Relaxed structures: In3Al2BP6

Hydrostatic pressure was applied to In3Al2BP6. The atoms and the lattice relaxed at each pressure.

In3Al2BP6 (P3m1), unstable to distortion according to a learned potential, relaxed in PBEsol (GPAW):
{"group": "P3m1", "cell": {"a": 3.909, "c": 19.371}, "sites": [["Al", "1b", "1/3", "2/3", 0.1736], ["Al", "1c", "2/3", "1/3", 0.3358], ["B", "1b", "1/3", "2/3", 0.6581], ["In", "1a", 0, 0, 0.0002], ["In", "1a", 0, 0, 0.506], ["In", "1c", "2/3", "1/3", 0.8181], ["P", "1a", 0, 0, 0.3757], ["P", "1a", 0, 0, 0.8708], ["P", "1b", "1/3", "2/3", 0.0525], ["P", "1b", "1/3", "2/3", 0.5579], ["P", "1c", "2/3", "1/3", 0.2137], ["P", "1c", "2/3", "1/3", 0.6875]]}

In3Al2BP6 (P3m1), unstable to distortion according to a learned potential, relaxed in OFR2 (VASP):
{"group": "P3m1", "cell": {"a": 3.917, "c": 19.384}, "sites": [["Al", "1b", "1/3", "2/3", 0.1739], ["Al", "1c", "2/3", "1/3", 0.3354], ["B", "1b", "1/3", "2/3", 0.6577], ["In", "1a", 0, 0, 0.0008], ["In", "1a", 0, 0, 0.5054], ["In", "1c", "2/3", "1/3", 0.8187], ["P", "1a", 0, 0, 0.3748], ["P", "1a", 0, 0, 0.8713], ["P", "1b", "1/3", "2/3", 0.0532], ["P", "1b", "1/3", "2/3", 0.5572], ["P", "1c", "2/3", "1/3", 0.2136], ["P", "1c", "2/3", "1/3", 0.688]]}

In3Al2BP6 (P3m1), unstable to distortion according to a learned potential, relaxed in HSE06 (VASP):
{"group": "P3m1", "cell": {"a": 3.919, "c": 19.414}, "sites": [["Al", "1b", "1/3", "2/3", 0.1737], ["Al", "1c", "2/3", "1/3", 0.3353], ["B", "1b", "1/3", "2/3", 0.6571], ["In", "1a", 0, 0, 0.001], ["In", "1a", 0, 0, 0.5055], ["In", "1c", "2/3", "1/3", 0.8191], ["P", "1a", 0, 0, 0.375], ["P", "1a", 0, 0, 0.8712], ["P", "1b", "1/3", "2/3", 0.0531], ["P", "1b", "1/3", "2/3", 0.5573], ["P", "1c", "2/3", "1/3", 0.2137], ["P", "1c", "2/3", "1/3", 0.688]]}

In3Al2BP6 (P3m1), at 1.5 GPa, relaxed in r2SCAN (VASP):
{"group": "P3m1", "cell": {"a": 3.9, "c": 19.333}, "sites": [["Al", "1b", "1/3", "2/3", 0.1739], ["Al", "1c", "2/3", "1/3", 0.3352], ["B", "1b", "1/3", "2/3", 0.6572], ["In", "1a", 0, 0, 0.001], ["In", "1a", 0, 0, 0.5051], ["In", "1c", "2/3", "1/3", 0.8189], ["P", "1a", 0, 0, 0.3746], ["P", "1a", 0, 0, 0.8715], ["P", "1b", "1/3", "2/3", 0.0535], ["P", "1b", "1/3", "2/3", 0.5572], ["P", "1c", "2/3", "1/3", 0.2137], ["P", "1c", "2/3", "1/3", 0.688]]}

In3Al2BP6 (P3m1), at 1.5 GPa, relaxed in PBEsol (GPAW):
{"group": "P3m1", "cell": {"a": 3.882, "c": 19.283}, "sites": [["Al", "1b", "1/3", "2/3", 0.1737], ["Al", "1c", "2/3", "1/3", 0.3358], ["B", "1b", "1/3", "2/3", 0.6584], ["In", "1a", 0, 0, 0.5057], ["In", "1a", 0, 0, 0], ["In", "1c", "2/3", "1/3", 0.8178], ["P", "1a", 0, 0, 0.3757], ["P", "1a", 0, 0, 0.8709], ["P", "1b", "1/3", "2/3", 0.0528], ["P", "1b", "1/3", "2/3", 0.5581], ["P", "1c", "2/3", "1/3", 0.2138], ["P", "1c", "2/3", "1/3", 0.6874]]}

In3Al2BP6 (P3m1), at 1.5 GPa, relaxed in OFR2 (VASP):
{"group": "P3m1", "cell": {"a": 3.89, "c": 19.293}, "sites": [["Al", "1b", "1/3", "2/3", 0.174], ["Al", "1c", "2/3", "1/3", 0.3354], ["B", "1b", "1/3", "2/3", 0.658], ["In", "1a", 0, 0, 0.0006], ["In", "1a", 0, 0, 0.5051], ["In", "1c", "2/3", "1/3", 0.8184], ["P", "1a", 0, 0, 0.3748], ["P", "1a", 0, 0, 0.8714], ["P", "1b", "1/3", "2/3", 0.0534], ["P", "1b", "1/3", "2/3", 0.5573], ["P", "1c", "2/3", "1/3", 0.2137], ["P", "1c", "2/3", "1/3", 0.6878]]}

In3Al2BP6 (P3m1), at 1.5 GPa, relaxed in HSE06 (VASP):
{"group": "P3m1", "cell": {"a": 3.893, "c": 19.326}, "sites": [["Al", "1b", "1/3", "2/3", 0.1738], ["Al", "1c", "2/3", "1/3", 0.3353], ["B", "1b", "1/3", "2/3", 0.6574], ["In", "1a", 0, 0, 0.0008], ["In", "1a", 0, 0, 0.5053], ["In", "1c", "2/3", "1/3", 0.8188], ["P", "1a", 0, 0, 0.375], ["P", "1a", 0, 0, 0.8713], ["P", "1b", "1/3", "2/3", 0.0533], ["P", "1b", "1/3", "2/3", 0.5574], ["P", "1c", "2/3", "1/3", 0.2137], ["P", "1c", "2/3", "1/3", 0.6879]]}

In3Al2BP6 (P3m1), at 3 GPa, relaxed in r2SCAN (VASP):
{"group": "P3m1", "cell": {"a": 3.876, "c": 19.253}, "sites": [["Al", "1b", "1/3", "2/3", 0.174], ["Al", "1c", "2/3", "1/3", 0.3352], ["B", "1b", "1/3", "2/3", 0.6575], ["In", "1a", 0, 0, 0.0008], ["In", "1a", 0, 0, 0.5048], ["In", "1c", "2/3", "1/3", 0.8187], ["P", "1a", 0, 0, 0.3746], ["P", "1a", 0, 0, 0.8716], ["P", "1b", "1/3", "2/3", 0.0537], ["P", "1b", "1/3", "2/3", 0.5574], ["P", "1c", "2/3", "1/3", 0.2138], ["P", "1c", "2/3", "1/3", 0.6879]]}

In3Al2BP6 (P3m1), at 3 GPa, relaxed in PBEsol (GPAW):
{"group": "P3m1", "cell": {"a": 3.857, "c": 19.203}, "sites": [["Al", "1b", "1/3", "2/3", 0.1738], ["Al", "1c", "2/3", "1/3", 0.3358], ["B", "1b", "1/3", "2/3", 0.6587], ["In", "1a", 0, 0, 0.5055], ["In", "1a", 0, 0, 0.9998], ["In", "1c", "2/3", "1/3", 0.8175], ["P", "1a", 0, 0, 0.3757], ["P", "1a", 0, 0, 0.871], ["P", "1b", "1/3", "2/3", 0.053], ["P", "1b", "1/3", "2/3", 0.5582], ["P", "1c", "2/3", "1/3", 0.2139], ["P", "1c", "2/3", "1/3", 0.6873]]}

In3Al2BP6 (P3m1), at 3 GPa, relaxed in OFR2 (VASP):
{"group": "P3m1", "cell": {"a": 3.864, "c": 19.21}, "sites": [["Al", "1b", "1/3", "2/3", 0.1741], ["Al", "1c", "2/3", "1/3", 0.3354], ["B", "1b", "1/3", "2/3", 0.6582], ["In", "1a", 0, 0, 0.0005], ["In", "1a", 0, 0, 0.5049], ["In", "1c", "2/3", "1/3", 0.8181], ["P", "1a", 0, 0, 0.3748], ["P", "1a", 0, 0, 0.8714], ["P", "1b", "1/3", "2/3", 0.0536], ["P", "1b", "1/3", "2/3", 0.5575], ["P", "1c", "2/3", "1/3", 0.2138], ["P", "1c", "2/3", "1/3", 0.6877]]}

In3Al2BP6 (P3m1), at 3 GPa, relaxed in HSE06 (VASP):
{"group": "P3m1", "cell": {"a": 3.869, "c": 19.247}, "sites": [["Al", "1b", "1/3", "2/3", 0.1739], ["Al", "1c", "2/3", "1/3", 0.3352], ["B", "1b", "1/3", "2/3", 0.6577], ["In", "1a", 0, 0, 0.0006], ["In", "1a", 0, 0, 0.505], ["In", "1c", "2/3", "1/3", 0.8185], ["P", "1a", 0, 0, 0.375], ["P", "1a", 0, 0, 0.8714], ["P", "1b", "1/3", "2/3", 0.0535], ["P", "1b", "1/3", "2/3", 0.5576], ["P", "1c", "2/3", "1/3", 0.2138], ["P", "1c", "2/3", "1/3", 0.6878]]}

In3Al2BP6 (P3m1), at 4.5 GPa, relaxed in r2SCAN (VASP):
{"group": "P3m1", "cell": {"a": 3.853, "c": 19.179}, "sites": [["Al", "1b", "1/3", "2/3", 0.1741], ["Al", "1c", "2/3", "1/3", 0.3352], ["B", "1b", "1/3", "2/3", 0.6577], ["In", "1a", 0, 0, 0.0006], ["In", "1a", 0, 0, 0.5046], ["In", "1c", "2/3", "1/3", 0.8184], ["P", "1a", 0, 0, 0.3747], ["P", "1a", 0, 0, 0.8716], ["P", "1b", "1/3", "2/3", 0.0539], ["P", "1b", "1/3", "2/3", 0.5575], ["P", "1c", "2/3", "1/3", 0.2139], ["P", "1c", "2/3", "1/3", 0.6878]]}

In3Al2BP6 (P3m1), at 4.5 GPa, relaxed in PBEsol (GPAW):
{"group": "P3m1", "cell": {"a": 3.834, "c": 19.13}, "sites": [["Al", "1b", "1/3", "2/3", 0.1738], ["Al", "1c", "2/3", "1/3", 0.3357], ["B", "1b", "1/3", "2/3", 0.6589], ["In", "1a", 0, 0, 0.5052], ["In", "1a", 0, 0, 0.9996], ["In", "1c", "2/3", "1/3", 0.8172], ["P", "1a", 0, 0, 0.3757], ["P", "1a", 0, 0, 0.871], ["P", "1b", "1/3", "2/3", 0.0532], ["P", "1b", "1/3", "2/3", 0.5584], ["P", "1c", "2/3", "1/3", 0.2141], ["P", "1c", "2/3", "1/3", 0.6871]]}

In3Al2BP6 (P3m1), at 4.5 GPa, relaxed in OFR2 (VASP):
{"group": "P3m1", "cell": {"a": 3.84, "c": 19.126}, "sites": [["Al", "1b", "1/3", "2/3", 0.1741], ["Al", "1c", "2/3", "1/3", 0.3354], ["B", "1b", "1/3", "2/3", 0.6585], ["In", "1a", 0, 0, 0.0003], ["In", "1a", 0, 0, 0.5047], ["In", "1c", "2/3", "1/3", 0.8177], ["P", "1a", 0, 0, 0.3749], ["P", "1a", 0, 0, 0.8715], ["P", "1b", "1/3", "2/3", 0.0538], ["P", "1b", "1/3", "2/3", 0.5576], ["P", "1c", "2/3", "1/3", 0.214], ["P", "1c", "2/3", "1/3", 0.6875]]}

In3Al2BP6 (P3m1), at 4.5 GPa, relaxed in HSE06 (VASP):
{"group": "P3m1", "cell": {"a": 3.846, "c": 19.174}, "sites": [["Al", "1b", "1/3", "2/3", 0.1739], ["Al", "1c", "2/3", "1/3", 0.3352], ["B", "1b", "1/3", "2/3", 0.658], ["In", "1a", 0, 0, 0.0005], ["In", "1a", 0, 0, 0.5048], ["In", "1c", "2/3", "1/3", 0.8182], ["P", "1a", 0, 0, 0.375], ["P", "1a", 0, 0, 0.8714], ["P", "1b", "1/3", "2/3", 0.0537], ["P", "1b", "1/3", "2/3", 0.5577], ["P", "1c", "2/3", "1/3", 0.2139], ["P", "1c", "2/3", "1/3", 0.6877]]}

In3Al2BP6 (P3m1), at 6 GPa, relaxed in r2SCAN (VASP):
{"group": "P3m1", "cell": {"a": 3.831, "c": 19.111}, "sites": [["Al", "1b", "1/3", "2/3", 0.1741], ["Al", "1c", "2/3", "1/3", 0.3351], ["B", "1b", "1/3", "2/3", 0.658], ["In", "1a", 0, 0, 0.0005], ["In", "1a", 0, 0, 0.5044], ["In", "1c", "2/3", "1/3", 0.8181], ["P", "1a", 0, 0, 0.3747], ["P", "1a", 0, 0, 0.8717], ["P", "1b", "1/3", "2/3", 0.0541], ["P", "1b", "1/3", "2/3", 0.5577], ["P", "1c", "2/3", "1/3", 0.214], ["P", "1c", "2/3", "1/3", 0.6877]]}

In3Al2BP6 (P3m1), at 6 GPa, relaxed in PBEsol (GPAW):
{"group": "P3m1", "cell": {"a": 3.811, "c": 19.064}, "sites": [["Al", "1b", "1/3", "2/3", 0.1739], ["Al", "1c", "2/3", "1/3", 0.3357], ["B", "1b", "1/3", "2/3", 0.6592], ["In", "1a", 0, 0, 0.505], ["In", "1a", 0, 0, 0.9994], ["In", "1c", "2/3", "1/3", 0.8169], ["P", "1a", 0, 0, 0.3757], ["P", "1a", 0, 0, 0.8711], ["P", "1b", "1/3", "2/3", 0.0534], ["P", "1b", "1/3", "2/3", 0.5585], ["P", "1c", "2/3", "1/3", 0.2142], ["P", "1c", "2/3", "1/3", 0.687]]}

In3Al2BP6 (P3m1), at 6 GPa, relaxed in OFR2 (VASP):
{"group": "P3m1", "cell": {"a": 3.818, "c": 19.068}, "sites": [["Al", "1b", "1/3", "2/3", 0.1742], ["Al", "1c", "2/3", "1/3", 0.3354], ["B", "1b", "1/3", "2/3", 0.6587], ["In", "1a", 0, 0, 0.0001], ["In", "1a", 0, 0, 0.5045], ["In", "1c", "2/3", "1/3", 0.8174], ["P", "1a", 0, 0, 0.3749], ["P", "1a", 0, 0, 0.8716], ["P", "1b", "1/3", "2/3", 0.054], ["P", "1b", "1/3", "2/3", 0.5578], ["P", "1c", "2/3", "1/3", 0.2141], ["P", "1c", "2/3", "1/3", 0.6875]]}

In3Al2BP6 (P3m1), at 6 GPa, relaxed in HSE06 (VASP):
{"group": "P3m1", "cell": {"a": 3.825, "c": 19.109}, "sites": [["Al", "1b", "1/3", "2/3", 0.174], ["Al", "1c", "2/3", "1/3", 0.3352], ["B", "1b", "1/3", "2/3", 0.6582], ["In", "1a", 0, 0, 0.0003], ["In", "1a", 0, 0, 0.5046], ["In", "1c", "2/3", "1/3", 0.8179], ["P", "1a", 0, 0, 0.375], ["P", "1a", 0, 0, 0.8715], ["P", "1b", "1/3", "2/3", 0.0539], ["P", "1b", "1/3", "2/3", 0.5578], ["P", "1c", "2/3", "1/3", 0.214], ["P", "1c", "2/3", "1/3", 0.6876]]}
